Computed properties of Cs2Li2Cd2TeSe3 (C2)

Cs2Li2Cd2TeSe3 was derived from CsLiCdTe2 (I-4m2) by replacing 75% of the Te by Se in an ordered pattern.

The DFT code relaxed the cell in HSE06, with the DFT code's soft PAW datasets, plane waves to 420 eV, Gaussian smearing of 0.02 eV. A copy was also relaxed with r2SCAN, the machine-learned potential PET-OMat-S and PBEsol.

Computing times, on virtual CPUs of a shared AMD EPYC server
Method | k-points | One run
HSE06 | 4×4×4 | 80 s on 4 CPUs
PBEsol | 4×4×4 | 53 s on 1 CPU
r2SCAN | 4×4×4 | 1.7 min on 1 CPU
PET-OMat-S | n/a | under 1 s on 1 CPU
One run is the wall time to compute the 10-atom cell from scratch, at fixed geometry with those k-points, plus any analysis of its bands, orbitals and charges, which differs between methods.

Spin-orbit coupling is left out of the properties listed below, though the crystal holds Te.

The crystal is monoclinic (C2). Its primitive cell in fractional coordinates:
a, b, c = 6.329, 6.333, 8.244 Å; α, β, γ = 90.19°, 112.57°, 89.5°
Li 0.4881 0.7569 0.4911
Li 0.0029 0.2431 0.4911
Cd 0.0013 0.7533 0.4961
Cd 0.4948 0.2467 0.4961
Se 0.1496 0.5 0.2992
Se 0.649 0 0.298
Se 0.3451 0 0.6901
Te 0.8581 0.5 0.7163
Cs 0.0047 0 0.0094
Cs 0.5063 0.5 0.0127

Property | HSE06 | r2SCAN | PET-OMat-S | PBEsol
Band gap (eV) | 2.52 | 2.16 | n/a | 1.62
Formation energy (eV/atom) | −1.145 | −1.201 | −1.027 | −1.012
Volume per atom (Å³) | 30.51 | 30.30 | 31.18 | 28.83
Mean static permittivity | n/a | n/a | n/a | 10.9
Bulk modulus (GPa) | n/a | n/a | 19 | 23
Harmonic-mean electron mass (m_e) | n/a | 0.222 | n/a | 0.182

In HSE06 the gap is direct in this ordered cell.

At 0 K, HSE06 finds no imaginary vibration at the zone centre. Its HSE06 energy of mixing from CsLiCdTe2 and CsLiCdSe2 in the I-4m2 structure is +7 meV/atom.